Orthorhombic Ge9C from first principles

This crystal was modelled from Ge9Si (Imm2; itself made from Ge by substitution) by replacing Si by C.

How was it computed?
We optimised the atoms and lattice with plane-wave PBEsol in GPAW, keeping the symmetry. For comparison we relaxed it with the machine-learned potential PET-OMat-S.

Computing times, on virtual CPUs of a shared server
Method | k-points | One run
PBEsol (GPAW) | 7×7×7 | 5.8 min on 8 CPUs
PET-OMat-S | n/a | under 1 s on 1 CPU
One run is the wall time to compute the 10-atom cell from scratch, at fixed geometry with those k-points, plus any analysis of its bands, orbitals and charges, which differs between methods.

The density of states is a broadened average over interpolated bands, and can be 20% or more from the value at the Fermi level itself. The orbitals' densities at the program's own Fermi level add up to more than the PBEsol density of states. Two such values in three are over 10% too low, and some by half. The formation energy's elemental references include diamond-cubic C.

What does the calculation predict?
Method | Formation energy (eV/atom) | Volume per atom (Å³) | Bulk modulus (GPa) | Density of states at E_F (states/eV per atom)
PBEsol | 0.210 | 20.38 | n/a | 0.06
PET-OMat-S | 0.211 | 21.09 | 65 | n/a

It has no band gap in PBEsol.

What is known of its stability?
At 0 K, PET-OMat-S finds no imaginary vibration in a supercell of 80 atoms. In PBEsol it is unstable against its elements.

Where are the atoms?
The crystal is orthorhombic (Imm2). Its primitive cell in extended XYZ format, in Å:
10
Lattice="-3.8565 0 0 0 0 -5.4486 1.9282 -9.6966 -2.7243" pbc="T T T"
C -1.928 0 -4.029
Ge 0 -3.89 -5.567
Ge 0 -1.778 -1.34
Ge 0 0 -5.071
Ge -1.928 -7.919 -4.065
Ge -1.928 -5.807 -2.843
Ge -1.928 -3.721 -4.107
Ge -1.928 -1.611 -2.825
Ge 0 -8.085 -5.549
Ge 0 -5.975 -6.831